Relaxed structures: La2RhPtP2

One point defect at a time was put into La2RhPtP2: Rh-on-P antisite (next to 3 Rh); Rh vacancy; La vacancy. The perfect cell has 54 atoms. Its lattice was held, and the atoms relaxed.

La2RhPtP2 (P3m1), relaxed in r2SCAN:
{"group": "P3m1", "cell": {"a": 4.172, "c": 8.327}, "sites": [["La", "1a", 0, 0, 0.2422], ["La", "1a", 0, 0, 0.7578], ["P", "1b", "1/3", "2/3", 0.0001], ["P", "1c", "2/3", "1/3", 0.5], ["Pt", "1b", "1/3", "2/3", 0.5], ["Rh", "1c", "2/3", "1/3", 0.9999]]}

La2RhPtP2 (P3m1), relaxed in PBEsol:
{"group": "P3m1", "cell": {"a": 4.135, "c": 8.213}, "sites": [["La", "1a", 0, 0, 0.2424], ["La", "1a", 0, 0, 0.7576], ["P", "1b", "1/3", "2/3", 0.9999], ["P", "1c", "2/3", "1/3", 0.5], ["Pt", "1b", "1/3", "2/3", 0.5], ["Rh", "1c", "2/3", "1/3", 0.0001]]}

A neutral Rh-on-P antisite (next to 3 Rh) in La2RhPtP2 (P3m1), 54-atom cell, relaxed in r2SCAN:
{"group": "R3m", "cell": {"a": 12.517, "c": 24.98}, "sites": [["La", "9b", 0.2212, 0.1106, 0.6967], ["La", "9b", 0.2214, 0.1107, 0.8591], ["La", "9b", 0.2219, 0.111, 0.3625], ["La", "9b", 0.2221, 0.4441, 0.6955], ["La", "9b", 0.2221, 0.4441, 0.8599], ["La", "9b", 0.2221, 0.1111, 0.5261], ["P", "3a", 0, 0, 0.4436], ["P", "3a", 0, 0, 0.7781], ["P", "9b", 0.1105, 0.5553, 0.9444], ["P", "9b", 0.1111, 0.2221, 0.9442], ["P", "9b", 0.1111, 0.2221, 0.6116], ["P", "18c", 0.0003, 0.3357, 0.1107], ["Pt", "3a", 0, 0, 0.2768], ["Pt", "3a", 0, 0, 0.6109], ["Pt", "3a", 0, 0, 0.9455], ["Pt", "18c", 0.0001, 0.3332, 0.6111], ["Rh", "3a", 0, 0, 0.1117], ["Rh", "9b", 0.1016, 0.5508, 0.7778], ["Rh", "9b", 0.1092, 0.5546, 0.4448], ["Rh", "9b", 0.1107, 0.5554, 0.1116]]}

A neutral Rh-on-P antisite (next to 3 Rh) in La2RhPtP2 (P3m1), 54-atom cell, relaxed in PBEsol:
{"group": "R3m", "cell": {"a": 12.406, "c": 24.638}, "sites": [["La", "9b", 0.2212, 0.1106, 0.6968], ["La", "9b", 0.2214, 0.1107, 0.8591], ["La", "9b", 0.2218, 0.1109, 0.3625], ["La", "9b", 0.222, 0.111, 0.526], ["La", "9b", 0.2221, 0.4442, 0.8598], ["La", "9b", 0.2221, 0.4443, 0.6956], ["P", "3a", 0, 0, 0.4436], ["P", "3a", 0, 0, 0.7784], ["P", "9b", 0.1105, 0.5553, 0.9446], ["P", "9b", 0.1111, 0.2222, 0.6117], ["P", "9b", 0.1111, 0.2222, 0.944], ["P", "18c", 0.0002, 0.3356, 0.1107], ["Pt", "3a", 0, 0, 0.2767], ["Pt", "3a", 0, 0, 0.6109], ["Pt", "3a", 0, 0, 0.9455], ["Pt", "18c", 0.0001, 0.3332, 0.611], ["Rh", "3a", 0, 0, 0.1116], ["Rh", "9b", 0.101, 0.5505, 0.7778], ["Rh", "9b", 0.1091, 0.5546, 0.4447], ["Rh", "9b", 0.1108, 0.5554, 0.1116]]}

A neutral Rh vacancy in La2RhPtP2 (P3m1), 54-atom cell, relaxed in r2SCAN:
{"group": "R3m", "cell": {"a": 12.517, "c": 24.98}, "sites": [["La", "9b", 0.1108, 0.2216, 0.6369], ["La", "9b", 0.1108, 0.5554, 0.6359], ["La", "9b", 0.1109, 0.5555, 0.8071], ["La", "9b", 0.111, 0.222, 0.4748], ["La", "9b", 0.111, 0.5555, 0.9702], ["La", "9b", 0.111, 0.5555, 0.4751], ["P", "3a", 0, 0, 0.0503], ["P", "3a", 0, 0, 0.3895], ["P", "3a", 0, 0, 0.7271], ["P", "9b", 0.2188, 0.1094, 0.222], ["P", "9b", 0.2194, 0.4389, 0.5558], ["P", "9b", 0.2212, 0.4424, 0.2223], ["P", "18c", 0.0002, 0.3335, 0.3889], ["Pt", "9b", 0.2219, 0.4438, 0.0553], ["Pt", "9b", 0.222, 0.111, 0.7227], ["Pt", "9b", 0.2221, 0.4442, 0.7218], ["Rh", "3a", 0, 0, 0.2211], ["Rh", "3a", 0, 0, 0.5565], ["Rh", "18c", 0.0031, 0.3338, 0.8889]]}

A neutral Rh vacancy in La2RhPtP2 (P3m1), 54-atom cell, relaxed in PBEsol:
{"group": "R3m", "cell": {"a": 12.406, "c": 24.638}, "sites": [["La", "9b", 0.1108, 0.5554, 0.8072], ["La", "9b", 0.1109, 0.2218, 0.6369], ["La", "9b", 0.1109, 0.5555, 0.6359], ["La", "9b", 0.111, 0.222, 0.8084], ["La", "9b", 0.1111, 0.2221, 0.4748], ["La", "9b", 0.1111, 0.2222, 0.3034], ["P", "3a", 0, 0, 0.0502], ["P", "3a", 0, 0, 0.3894], ["P", "3a", 0, 0, 0.7273], ["P", "9b", 0.2192, 0.1096, 0.2219], ["P", "9b", 0.22, 0.44, 0.5558], ["P", "9b", 0.2213, 0.4426, 0.2223], ["P", "18c", 0.0002, 0.3335, 0.3889], ["Pt", "9b", 0.2219, 0.4439, 0.0553], ["Pt", "9b", 0.222, 0.111, 0.7226], ["Pt", "9b", 0.2221, 0.4443, 0.722], ["Rh", "3a", 0, 0, 0.2212], ["Rh", "3a", 0, 0, 0.5564], ["Rh", "18c", 0.0027, 0.3336, 0.8889]]}

A neutral La vacancy in La2RhPtP2 (P3m1), 54-atom cell, relaxed in r2SCAN:
{"group": "R3m", "cell": {"a": 12.517, "c": 24.98}, "sites": [["La", "3a", 0, 0, 0.2507], ["La", "3a", 0, 0, 0.4159], ["La", "3a", 0, 0, 0.5876], ["La", "3a", 0, 0, 0.7457], ["La", "3a", 0, 0, 0.9146], ["La", "18c", 0.0004, 0.3337, 0.2517], ["La", "18c", 0.0009, 0.3294, 0.0816], ["P", "9b", 0.0969, 0.5485, 0.3316], ["P", "9b", 0.1021, 0.551, 0.6618], ["P", "9b", 0.1095, 0.5547, 0.0004], ["P", "9b", 0.2209, 0.1104, 0.1675], ["P", "9b", 0.2217, 0.4434, 0.4985], ["P", "9b", 0.2222, 0.1111, 0.501], ["Pt", "9b", 0.1108, 0.2217, 0.4998], ["Pt", "9b", 0.1109, 0.5554, 0.4994], ["Pt", "9b", 0.111, 0.2219, 0.167], ["Rh", "9b", 0.1998, 0.0999, 0.005], ["Rh", "9b", 0.2172, 0.1086, 0.6683], ["Rh", "9b", 0.2181, 0.109, 0.3345]]}

A neutral La vacancy in La2RhPtP2 (P3m1), 54-atom cell, relaxed in PBEsol:
{"group": "R3m", "cell": {"a": 12.406, "c": 24.638}, "sites": [["La", "3a", 0, 0, 0.2511], ["La", "3a", 0, 0, 0.4157], ["La", "3a", 0, 0, 0.5874], ["La", "3a", 0, 0, 0.746], ["La", "3a", 0, 0, 0.9153], ["La", "18c", 0.0006, 0.3338, 0.2517], ["La", "18c", 0.001, 0.3302, 0.0815], ["P", "9b", 0.0981, 0.5491, 0.331], ["P", "9b", 0.1034, 0.5517, 0.6614], ["P", "9b", 0.1096, 0.5548, 0.0002], ["P", "9b", 0.2206, 0.1103, 0.1673], ["P", "9b", 0.2218, 0.4436, 0.4984], ["P", "9b", 0.2222, 0.1111, 0.5009], ["Pt", "9b", 0.1107, 0.5553, 0.4998], ["Pt", "9b", 0.1108, 0.2217, 0.5], ["Pt", "9b", 0.1109, 0.2219, 0.1668], ["Rh", "9b", 0.2024, 0.1012, 0.0057], ["Rh", "9b", 0.2178, 0.1089, 0.6688], ["Rh", "9b", 0.2189, 0.1094, 0.3345]]}
